Orthorhombic Ge7C from first principles

This crystal was derived from Ge7Si (Amm2; itself made from Ge by substitution) by replacing Si by C.

The geometry is from PBEsol (GPAW, 550 eV cutoff) under symmetry constraints. Values from the machine-learned potential SevenNet-l3i5 and PW91 (VASP) follow a separate relaxation.

Computing times, on virtual CPUs of a shared server
Method | k-points | One run
PBEsol (GPAW) | 10×6×6 | 2.3 min on 2 CPUs
PW91 (VASP) | 10×6×6 | not given
SevenNet-l3i5 | n/a | under 1 s on 1 CPU
One run is the wall time to compute the 8-atom cell from scratch, at fixed geometry with those k-points, plus any analysis of its bands, orbitals and charges, which differs between methods.

The density of states is a broadened average over interpolated bands, and can be 20% or more from the value at the Fermi level itself. The formation energy's elemental references include diamond-cubic C.

The crystal is orthorhombic (Amm2). Its primitive cell in extended XYZ format, in Å:
8
Lattice="3.8319 0 0 0 3.8436 5.4359 0 -3.8436 5.4359" pbc="T T T"
C 0 0 6.819
Ge 0 -1.699 8.017
Ge 1.916 1.909 4.066
Ge 1.916 0 5.688
Ge 1.916 0 10.859
Ge 0 0 1.391
Ge 0 1.699 8.017
Ge 1.916 -1.909 4.066

At 0 K, SevenNet-l3i5 finds no imaginary vibration in a supercell of 64 atoms. In PBEsol it is unstable against its elements.

Formation energy (eV/atom): PBEsol gives 0.327, SevenNet-l3i5 gives 0.288, PW91 gives 0.330
Volume per atom (Å³): PBEsol gives 20.02, SevenNet-l3i5 gives 20.75, PW91 gives 21.02
Bulk modulus (GPa): SevenNet-l3i5 gives 64
Density of states at E_F (states/eV per atom): PBEsol gives 0.14, PW91 gives 0.15

It has no band gap in PBEsol, and the states at the Fermi level are mainly Ge p.